Relaxed structures: TiSnPt2S8

Biaxial strain was applied to TiSnPt2S8 in the (001) plane. Positive strain is tensile. Indices refer to the conventional cell of the ordered crystal (C2/m). The atoms and the rest of the lattice relaxed, so that the only stress is the imposed one.

TiSnPt2S8 (C2/m), +1.2% biaxial strain in the (001) plane, relaxed in PBE (VASP):
{"group": "C2/m", "cell": {"a": 12.013, "b": 7.297, "c": 7.236, "beta": 123.7}, "sites": [["Pt", "4f", 0.25, 0.25, 0.5], ["S", "4i", 0.245, 0, 0.7117], ["S", "4i", 0.2465, 0.5, 0.7178], ["S", "8j", 0.0077, 0.2573, 0.2703], ["Sn", "2b", 0, 0.5, 0], ["Ti", "2d", 0, 0.5, 0.5]]}

TiSnPt2S8 (C2/m), +2.4% biaxial strain in the (001) plane, relaxed in PBE (VASP):
{"group": "C2/m", "cell": {"a": 12.155, "b": 7.384, "c": 7.236, "beta": 124.21}, "sites": [["Pt", "4f", 0.25, 0.25, 0.5], ["S", "4i", 0.246, 0.5, 0.7157], ["S", "4i", 0.2462, 0, 0.7105], ["S", "8j", 0.0089, 0.2596, 0.271], ["Sn", "2b", 0, 0.5, 0], ["Ti", "2d", 0, 0.5, 0.5]]}

TiSnPt2S8 (C2/m), +3.6% biaxial strain in the (001) plane, relaxed in PBE (VASP):
{"group": "C2/m", "cell": {"a": 12.298, "b": 7.47, "c": 7.237, "beta": 124.71}, "sites": [["Pt", "4f", 0.25, 0.25, 0.5], ["S", "4i", 0.2454, 0.5, 0.7137], ["S", "4i", 0.2473, 0, 0.7092], ["S", "8j", 0.01, 0.2618, 0.2719], ["Sn", "2b", 0, 0.5, 0], ["Ti", "2d", 0, 0.5, 0.5]]}

TiSnPt2S8 (C2/m), +3.6% biaxial strain in the (001) plane, other dimensions held, relaxed in PBE (VASP):
{"group": "C2/m", "cell": {"a": 12.298, "b": 7.47, "c": 7.314, "beta": 124.11}, "sites": [["Pt", "4f", 0.25, 0.25, 0.5], ["S", "4i", 0.2438, 0.5, 0.7097], ["S", "4i", 0.2477, 0, 0.7084], ["S", "8j", 0.0114, 0.2627, 0.2737], ["Sn", "2b", 0, 0.5, 0], ["Ti", "2d", 0, 0.5, 0.5]]}
